Relaxed structures: NbN

One point defect at a time was put into NbN: N vacancy; Nb vacancy; N interstitial. The perfect cell has 36 atoms. Its lattice was held, and the atoms relaxed.

A neutral N interstitial in NbN (P63/mmc), 36-atom cell, relaxed in PBEsol (VASP):
{"group": "C2/m", "cell": {"a": 12.141, "b": 8.873, "c": 7.519, "beta": 112.1}, "sites": [["N", "2a", 0, 0, 0], ["N", "4g", 0, 0.3307, 0], ["N", "4h", 0, 0.1587, 0.5], ["N", "4h", 0, 0.4257, 0.5], ["N", "4i", 0.1654, 0.5, 0.3325], ["N", "4i", 0.168, 0, 0.8333], ["N", "8j", 0.166, 0.3302, 0.8348], ["N", "8j", 0.1711, 0.1616, 0.3353], ["Nb", "4i", 0.0279, 0, 0.3036], ["Nb", "4i", 0.139, 0.5, 0.0273], ["Nb", "4i", 0.1903, 0.5, 0.637], ["Nb", "8j", 0.03, 0.3188, 0.2914], ["Nb", "8j", 0.1415, 0.1647, 0.0302], ["Nb", "8j", 0.1948, 0.165, 0.6396]]}
